Relaxed structures: La3BiO6

In La3BiO6, one O atom in 24 (site 2 of 2) was replaced by P, S or Br. All runs used one cell of 40 atoms, in which the atoms and the lattice relaxed.

La3BiO6 (R-3), relaxed in HSE06:
{"group": "R-3", "cell": {"a": 10.218, "c": 11.937}, "sites": [["Bi", "3a", 0, 0, 0], ["Bi", "3b", 0, 0, 0.5], ["La", "18f", 0.0388, 0.2654, 0.2091], ["O", "18f", 0.0279, 0.1875, 0.8711], ["O", "18f", 0.0292, 0.2194, 0.4045]]}

P substituting for O (site 2 of 2) in La3BiO6 (R-3), 1 in 24, spin-polarized, relaxed in HSE06:
40
Lattice="0.0366 -5.8472 -7.9912 5.0741 -3.0594 8.0677 -5.1073 -3.0363 8.0975" pbc="T T T"
O -1.161 -7.203 -3.213
O -0.848 -4.026 -3.004
O 2.253 -6.105 -2.895
Bi -0.081 -5.809 -1.854
O 0.752 -8.086 -0.97
O -2.048 -5.631 -0.75
O 1.404 -4.014 -0.626
Bi -4.956 -8.864 0.12
O 3.427 -8.692 1.285
La 0.943 -8.266 1.38
O -4.071 -7.508 1.728
La -2.532 -5.64 1.673
La 1.556 -3.853 1.718
O 0.581 -1.664 1.844
O 1.764 -6.257 2.239
O -1.145 -7.507 2.306
La -1.628 -1.938 2.476
La 4.112 -6.636 2.652
La -2.728 -9.212 2.886
O -0.715 -4.301 2.919
O 1.368 -9.789 3.189
O -4.269 -5.219 3.32
Bi 0.057 -6.171 4.061
O 1.206 -4.691 5.31
O -1.72 -5.874 5.393
La 1.54 -9.801 5.554
La -4.099 -5.383 5.645
La 2.665 -2.655 5.679
La -0.91 -3.547 5.818
O 0.645 -7.617 5.895
O -3.245 -3.197 5.859
O 3.973 -4.455 6.632
O -0.577 -10.26 6.847
La -1.523 -7.896 6.835
La 2.439 -6.301 6.752
P -1.226 -4.612 8.521
O 2.097 -6.373 9.102
O -1.186 -7.67 9.29
Bi -0.051 -6.109 10.36
O -2.11 -5.725 11.465

P substituting for O (site 2 of 2) in La3BiO6 (R-3), 1 in 24, spin-polarized, relaxed in PBEsol:
40
Lattice="0.0553 -5.7972 -7.9299 5.0478 -3.0658 8.0177 -5.0762 -3.0186 8.0536" pbc="T T T"
O -1.165 -7.199 -3.219
O -0.839 -3.952 -2.989
O 2.21 -6.053 -2.837
Bi -0.001 -5.777 -1.817
O 0.76 -7.979 -0.958
O -2.069 -5.581 -0.722
O 1.355 -4.08 -0.628
Bi -4.86 -8.793 0.121
O 3.404 -8.626 1.302
La 0.962 -8.267 1.368
La -2.493 -5.588 1.666
La 1.573 -3.834 1.719
O -3.992 -7.448 1.777
O 0.609 -1.65 1.766
O -1.084 -7.478 2.33
O 1.739 -6.254 2.317
La -1.592 -1.926 2.435
La 4.11 -6.602 2.641
La -2.684 -9.158 2.894
O -0.707 -4.229 2.857
O 1.346 -9.821 3.152
O -4.209 -5.154 3.314
Bi 0.079 -6.144 4.014
O 1.239 -4.644 5.309
O -1.727 -5.83 5.428
La 1.572 -9.76 5.533
La -4.072 -5.371 5.627
La 2.664 -2.655 5.659
O 0.67 -7.58 5.784
La -0.905 -3.536 5.788
O -3.245 -3.179 5.931
O 3.976 -4.456 6.617
La 2.453 -6.288 6.693
O -0.542 -10.158 6.78
La -1.477 -7.847 6.812
P -1.245 -4.589 8.471
O 2.055 -6.351 9.049
O -1.216 -7.679 9.222
Bi -0.001 -6.051 10.305
O -2.138 -5.674 11.424

P substituting for O (site 2 of 2) in La3BiO6 (R-3), 1 in 24, spin-polarized, relaxed in r2SCAN:
40
Lattice="0.0354 -5.8605 -7.9856 5.0878 -3.0765 8.0702 -5.1097 -3.0482 8.0947" pbc="T T T"
O -1.148 -7.215 -3.228
O -0.856 -4.03 -2.992
O 2.231 -6.115 -2.869
Bi -0.055 -5.834 -1.834
O 0.746 -8.1 -0.987
O -2.069 -5.651 -0.728
O 1.393 -4.047 -0.613
Bi -4.94 -8.885 0.122
O 3.434 -8.714 1.27
La 0.943 -8.308 1.365
La -2.532 -5.653 1.69
La 1.555 -3.87 1.742
O -4.069 -7.53 1.755
O 0.59 -1.661 1.81
O 1.755 -6.289 2.237
O -1.135 -7.535 2.317
La -1.625 -1.933 2.465
La 4.114 -6.662 2.665
La -2.722 -9.241 2.895
O -0.716 -4.288 2.94
O 1.372 -9.819 3.185
O -4.281 -5.225 3.325
Bi 0.074 -6.221 4.059
O 1.244 -4.714 5.3
O -1.73 -5.915 5.381
La 1.561 -9.834 5.566
La -4.101 -5.413 5.653
La 2.682 -2.672 5.689
La -0.906 -3.57 5.772
O -3.242 -3.212 5.832
O 0.656 -7.64 5.881
O 3.995 -4.48 6.66
O -0.563 -10.275 6.844
La 2.455 -6.327 6.758
La -1.513 -7.923 6.853
P -1.203 -4.644 8.498
O 2.084 -6.4 9.124
O -1.186 -7.702 9.303
Bi -0.024 -6.126 10.376
O -2.129 -5.731 11.472

S substituting for O (site 2 of 2) in La3BiO6 (R-3), 1 in 24, relaxed in HSE06:
40
Lattice="0.044 -5.8576 -8.0199 5.0578 -3.0334 8.069 -5.1083 -3.0114 8.1093" pbc="T T T"
O -1.164 -7.272 -3.216
O 2.268 -6.121 -2.959
O -0.863 -3.997 -3.047
Bi -0.055 -5.833 -1.893
O 0.761 -7.995 -0.962
O -2.012 -5.65 -0.763
O 1.378 -4.047 -0.689
Bi -4.967 -8.846 0.095
O 3.412 -8.677 1.276
La 0.921 -8.269 1.385
La -2.522 -5.626 1.626
La 1.571 -3.837 1.643
O -4.045 -7.48 1.763
O 0.594 -1.667 1.834
O 1.756 -6.227 2.242
O -1.128 -7.425 2.378
La -1.615 -1.953 2.489
La 4.08 -6.638 2.624
La -2.694 -9.192 2.842
O -0.707 -4.306 2.825
O 1.388 -9.786 3.188
Bi 0.041 -6.091 4.028
O -1.743 -5.826 5.374
O 1.165 -4.613 5.406
La 1.531 -9.777 5.529
La -4.114 -5.364 5.632
La 2.638 -2.638 5.661
O 0.645 -7.599 5.894
O -3.283 -3.191 5.937
La -0.945 -3.535 5.982
O 3.98 -4.418 6.646
La 2.445 -6.284 6.718
O -0.598 -10.227 6.82
La -1.519 -7.873 6.794
S -1.245 -4.49 8.606
O 2.074 -6.337 9.063
O -1.177 -7.684 9.243
Bi -0.062 -6.17 10.338
O 0.74 -8.116 11.355
O -2.078 -5.745 11.448

S substituting for O (site 2 of 2) in La3BiO6 (R-3), 1 in 24, relaxed in PBEsol:
40
Lattice="0.0533 -5.8172 -7.9577 5.0417 -3.0382 8.0193 -5.0741 -2.9953 8.056" pbc="T T T"
O -1.17 -7.271 -3.223
O -0.849 -3.939 -3.026
O 2.206 -6.072 -2.892
Bi 0.008 -5.801 -1.856
O 0.764 -7.935 -0.939
O -2.055 -5.599 -0.744
O 1.347 -4.093 -0.681
Bi -4.878 -8.785 0.093
O 3.385 -8.623 1.301
La 0.942 -8.263 1.383
La -2.481 -5.583 1.622
La 1.586 -3.825 1.655
O 0.625 -1.644 1.744
O -3.975 -7.432 1.787
O 1.751 -6.225 2.297
O -1.082 -7.408 2.384
La -1.58 -1.938 2.443
La 4.087 -6.607 2.609
O -0.69 -4.23 2.748
La -2.652 -9.144 2.847
O 1.35 -9.845 3.146
Bi 0.071 -6.075 3.995
O -1.752 -5.793 5.386
O 1.203 -4.58 5.407
La 1.56 -9.743 5.507
La -4.085 -5.356 5.605
La 2.644 -2.634 5.646
O 0.669 -7.563 5.769
La -0.931 -3.528 5.929
O -3.272 -3.174 6.004
O 3.983 -4.426 6.622
O -0.563 -10.131 6.738
La 2.461 -6.271 6.663
La -1.477 -7.824 6.768
S -1.237 -4.487 8.543
O 2.03 -6.311 9.012
O -1.19 -7.688 9.176
Bi -0.001 -6.113 10.276
O 0.799 -8.083 11.295
O -2.109 -5.676 11.395

S substituting for O (site 2 of 2) in La3BiO6 (R-3), 1 in 24, relaxed in r2SCAN:
40
Lattice="0.0458 -5.8704 -8.0125 5.0696 -3.0529 8.0699 -5.1171 -3.0272 8.1096" pbc="T T T"
O -1.155 -7.283 -3.229
O -0.872 -4 -3.037
O 2.254 -6.131 -2.93
Bi -0.035 -5.856 -1.873
O 0.756 -8.017 -0.977
O -2.03 -5.67 -0.741
O 1.368 -4.074 -0.672
Bi -4.947 -8.872 0.104
O 3.418 -8.705 1.259
La 0.919 -8.313 1.37
La -2.526 -5.643 1.649
La 1.569 -3.853 1.668
O -4.047 -7.508 1.793
O 0.598 -1.663 1.811
O 1.75 -6.259 2.234
O -1.122 -7.461 2.384
La -1.618 -1.949 2.479
La 4.081 -6.668 2.632
La -2.689 -9.228 2.86
O -0.711 -4.298 2.854
O 1.383 -9.819 3.184
Bi 0.058 -6.145 4.03
O -1.755 -5.871 5.363
O 1.198 -4.641 5.402
La 1.546 -9.811 5.542
La -4.12 -5.398 5.642
La 2.658 -2.653 5.678
O 0.651 -7.622 5.885
La -0.942 -3.561 5.927
O -3.285 -3.206 5.909
La 2.461 -6.312 6.726
O 4.002 -4.447 6.671
O -0.584 -10.248 6.828
La -1.515 -7.896 6.819
S -1.249 -4.535 8.574
O 2.051 -6.366 9.082
O -1.179 -7.724 9.262
Bi -0.046 -6.193 10.352
O 0.744 -8.149 11.364
O -2.099 -5.754 11.462

Br substituting for O (site 2 of 2) in La3BiO6 (R-3), 1 in 24, spin-polarized, relaxed in HSE06:
40
Lattice="0.0691 -5.8727 -7.9807 5.1003 -3.0684 8.0343 -5.1436 -3.014 8.0821" pbc="T T T"
O -1.073 -7.202 -3.265
O -0.751 -4.039 -3.021
O 2.256 -6.092 -2.865
Bi -0.018 -5.867 -1.865
O 0.801 -8.154 -1.02
O -2.038 -5.713 -0.798
O 1.444 -4.026 -0.624
Bi -4.973 -8.855 0.117
O 3.458 -8.679 1.208
La 0.923 -8.292 1.362
La -2.489 -5.625 1.617
O -4.116 -7.468 1.749
La 1.504 -3.861 1.719
O 0.536 -1.61 1.731
O 1.742 -6.307 2.203
O -1.164 -7.524 2.292
La -1.679 -1.903 2.401
La 4.101 -6.691 2.62
La -2.808 -9.145 2.914
O -0.691 -4.283 3.021
O 1.449 -9.739 3.182
O -4.205 -5.163 3.253
O 2.817 -2.559 3.272
Bi 0.074 -6.233 4.091
O 1.261 -4.744 5.294
O -1.704 -5.913 5.4
La 1.571 -9.833 5.524
La -0.875 -3.525 5.646
La 2.706 -2.674 5.641
La -4.077 -5.369 5.651
O -3.185 -3.202 5.758
O 0.651 -7.636 5.92
O 4.049 -4.453 6.617
La 2.566 -6.358 6.67
O -0.592 -10.237 6.774
La -1.515 -7.908 6.869
Br -1.423 -4.512 8.42
O 2.415 -6.421 8.946
O -1.269 -7.667 9.451
Bi -0.138 -6.318 10.777

Br substituting for O (site 2 of 2) in La3BiO6 (R-3), 1 in 24, spin-polarized, relaxed in PBEsol:
40
Lattice="0.071 -5.804 -7.9168 5.0714 -3.0807 8.0039 -5.0926 -3.0116 8.0433" pbc="T T T"
O -1.144 -7.188 -3.263
O -0.769 -3.951 -3.002
O 2.253 -6.068 -2.814
Bi 0.018 -5.804 -1.827
O 0.785 -8.043 -0.988
O -2.036 -5.638 -0.752
O 1.364 -4.089 -0.622
Bi -4.867 -8.766 0.124
O 3.421 -8.607 1.267
La 0.956 -8.276 1.352
La -2.456 -5.561 1.633
La 1.534 -3.867 1.724
O 0.611 -1.622 1.702
O -4.015 -7.403 1.809
O -1.098 -7.481 2.32
O 1.721 -6.298 2.294
La -1.607 -1.897 2.357
La 4.096 -6.62 2.613
La -2.736 -9.089 2.929
O -0.7 -4.21 2.969
O 1.369 -9.834 3.125
O -4.173 -5.082 3.269
Bi 0.085 -6.214 4.052
O 1.293 -4.683 5.306
O -1.73 -5.868 5.419
La 1.577 -9.81 5.507
La -4.055 -5.352 5.635
La -0.87 -3.52 5.622
La 2.714 -2.68 5.623
O 0.678 -7.62 5.833
O -3.169 -3.186 5.933
O 4.033 -4.46 6.632
La 2.544 -6.337 6.651
O -0.547 -10.152 6.779
La -1.469 -7.864 6.866
Br -1.387 -4.525 8.384
O 2.293 -6.39 8.946
O -1.29 -7.697 9.322
Bi -0.035 -6.175 10.705
O -2.245 -5.59 11.313

Br substituting for O (site 2 of 2) in La3BiO6 (R-3), 1 in 24, spin-polarized, relaxed in r2SCAN:
40
Lattice="0.068 -5.8797 -7.9875 5.1112 -3.0847 8.0512 -5.1415 -3.0241 8.0931" pbc="T T T"
O -1.061 -7.207 -3.281
O -0.75 -4.045 -3.017
O 2.255 -6.104 -2.837
Bi 0.005 -5.885 -1.845
O 0.802 -8.169 -1.031
O -2.051 -5.727 -0.777
O 1.435 -4.051 -0.611
Bi -4.95 -8.869 0.122
O 3.46 -8.7 1.199
La 0.925 -8.329 1.348
La -2.489 -5.628 1.632
La 1.501 -3.873 1.739
O 0.543 -1.611 1.727
O -4.115 -7.483 1.773
O 1.736 -6.33 2.197
O -1.155 -7.546 2.312
La -1.682 -1.901 2.399
La 4.1 -6.712 2.638
La -2.808 -9.16 2.942
O -0.698 -4.279 3.021
O 1.445 -9.759 3.189
O -4.211 -5.17 3.268
O 2.824 -2.558 3.286
Bi 0.087 -6.283 4.091
O 1.296 -4.756 5.286
O -1.707 -5.947 5.398
La 1.591 -9.86 5.545
La -0.863 -3.545 5.616
La -4.072 -5.393 5.666
O -3.177 -3.212 5.738
La 2.728 -2.691 5.662
O 0.662 -7.655 5.92
La 2.581 -6.379 6.687
O 4.07 -4.478 6.651
O -0.571 -10.25 6.802
La -1.499 -7.925 6.91
Br -1.437 -4.535 8.411
O 2.39 -6.436 8.97
O -1.262 -7.689 9.475
Bi -0.12 -6.321 10.813
